Relaxed structures: TaNb2WS8

In TaNb2WS8, a fraction x of the Ta atoms was replaced by Zr. Every composition used one cell of 24 atoms with 2 of these sites, and the atoms and the lattice relaxed.

TaNb2WS8 (Pmm2), relaxed in r2SCAN+D3(BJ) (VASP):
{"group": "Pmm2", "cell": {"a": 3.288, "b": 12.23, "c": 5.712}, "sites": [["Nb", "1a", 0, 0, 0.1732], ["Nb", "1b", 0, 0.5, 0.8246], ["S", "2g", 0, 0.1238, 0.8284], ["S", "2g", 0, 0.3742, 0.165], ["S", "2h", 0.5, 0.1268, 0.3396], ["S", "2h", 0.5, 0.3703, 0.6663], ["Ta", "1d", 0.5, 0.5, 0.3411], ["W", "1c", 0.5, 0, 0.6627]]}

TaNb2WS8 (Pmm2), relaxed in rev-vdW-DF2 (VASP):
{"group": "Pmm2", "cell": {"a": 3.283, "b": 12.224, "c": 5.701}, "sites": [["Nb", "1c", 0.5, 0, 0.1725], ["Nb", "1d", 0.5, 0.5, 0.8272], ["S", "2g", 0, 0.1281, 0.3397], ["S", "2g", 0, 0.3695, 0.6656], ["S", "2h", 0.5, 0.1254, 0.8289], ["S", "2h", 0.5, 0.372, 0.1653], ["Ta", "1b", 0, 0.5, 0.3377], ["W", "1a", 0, 0, 0.6637]]}

ZrTaNb4W2S16 (Amm2), relaxed in rev-vdW-DF2 (VASP):
{"group": "Amm2", "cell": {"a": 12.214, "b": 6.628, "c": 11.486}, "sites": [["Nb", "4d", 0, 0.2498, 0.9141], ["Nb", "4e", 0.5, 0.2409, 0.0816], ["S", "4c", 0.1272, 0, 0.3303], ["S", "4c", 0.1274, 0, 0.83], ["S", "4c", 0.3676, 0, 0.1629], ["S", "4c", 0.3745, 0, 0.6672], ["S", "8f", 0.1248, 0.2498, 0.5861], ["S", "8f", 0.3683, 0.2433, 0.9187], ["Ta", "2b", 0.5, 0, 0.8389], ["W", "2a", 0, 0, 0.1682], ["W", "2a", 0, 0, 0.6682], ["Zr", "2b", 0.5, 0, 0.3333]]}

ZrNb2WS8 (Pmm2), relaxed in r2SCAN+D3(BJ) (VASP):
{"group": "Pmm2", "cell": {"a": 3.343, "b": 12.214, "c": 5.807}, "sites": [["Nb", "1c", 0.5, 0, 0.1734], ["Nb", "1d", 0.5, 0.5, 0.836], ["S", "2g", 0, 0.1253, 0.3413], ["S", "2g", 0, 0.3724, 0.6753], ["S", "2h", 0.5, 0.1226, 0.8283], ["S", "2h", 0.5, 0.3677, 0.1555], ["W", "1a", 0, 0, 0.6639], ["Zr", "1b", 0, 0.5, 0.3258]]}

ZrNb2WS8 (Pmm2), relaxed in rev-vdW-DF2 (VASP):
{"group": "Pmm2", "cell": {"a": 3.338, "b": 12.199, "c": 5.794}, "sites": [["Nb", "1a", 0, 0, 0.1725], ["Nb", "1b", 0, 0.5, 0.8357], ["S", "2g", 0, 0.1242, 0.8283], ["S", "2g", 0, 0.3662, 0.1557], ["S", "2h", 0.5, 0.1267, 0.3409], ["S", "2h", 0.5, 0.371, 0.6756], ["W", "1c", 0.5, 0, 0.6643], ["Zr", "1d", 0.5, 0.5, 0.3264]]}
